Relaxed structures: TaPt3Se8

Biaxial strain was applied to TaPt3Se8 in the (100) plane. Positive strain is tensile. Indices refer to the conventional cell of the ordered crystal (P2/m). On the hexagonal axes of the simpler crystal in which Ta and Pt aren't told apart, (100) is of the type {0001}. The atoms and the rest of the lattice relaxed, so that the only stress is the imposed one.

TaPt3Se8 (P2/m), +1.2% biaxial strain in the (100) plane, relaxed in PBE+D3(BJ) (VASP):
{"group": "P2/m", "cell": {"a": 5.313, "b": 3.735, "c": 12.818, "beta": 90.44}, "sites": [["Pt", "1b", 0, 0.5, 0], ["Pt", "2m", 0.0094, 0, 0.7481], ["Se", "2m", 0.2444, 0, 0.0866], ["Se", "2m", 0.2833, 0, 0.5823], ["Se", "2n", 0.2542, 0.5, 0.8347], ["Se", "2n", 0.2584, 0.5, 0.3306], ["Ta", "1f", 0, 0.5, 0.5]]}

TaPt3Se8 (P2/m), +2.4% biaxial strain in the (100) plane, relaxed in PBE+D3(BJ) (VASP):
{"group": "P2/m", "cell": {"a": 5.217, "b": 3.78, "c": 12.97, "beta": 90.36}, "sites": [["Pt", "1b", 0, 0.5, 0], ["Pt", "2m", 0.0103, 0, 0.7496], ["Se", "2m", 0.2453, 0, 0.0858], ["Se", "2m", 0.2821, 0, 0.5832], ["Se", "2n", 0.2558, 0.5, 0.3299], ["Se", "2n", 0.256, 0.5, 0.8352], ["Ta", "1f", 0, 0.5, 0.5]]}

TaPt3Se8 (P2/m), +3.6% biaxial strain in the (100) plane, relaxed in PBE+D3(BJ) (VASP):
{"group": "P2/m", "cell": {"a": 5.125, "b": 3.824, "c": 13.122, "beta": 90.28}, "sites": [["Pt", "1b", 0, 0.5, 0], ["Pt", "2m", 0.0112, 0, 0.751], ["Se", "2m", 0.2461, 0, 0.085], ["Se", "2m", 0.2806, 0, 0.5841], ["Se", "2n", 0.253, 0.5, 0.3293], ["Se", "2n", 0.2576, 0.5, 0.8357], ["Ta", "1f", 0, 0.5, 0.5]]}

TaPt3Se8 (P2/m), +3.6% biaxial strain in the (100) plane, other dimensions held, relaxed in PBE+D3(BJ) (VASP):
{"group": "P2/m", "cell": {"a": 5.413, "b": 3.824, "c": 13.122, "beta": 90.54}, "sites": [["Pt", "1b", 0, 0.5, 0], ["Pt", "2m", 0.0107, 0, 0.75], ["Se", "2m", 0.2321, 0, 0.0863], ["Se", "2m", 0.271, 0, 0.5837], ["Se", "2n", 0.2442, 0.5, 0.8353], ["Se", "2n", 0.2444, 0.5, 0.3304], ["Ta", "1f", 0, 0.5, 0.5]]}
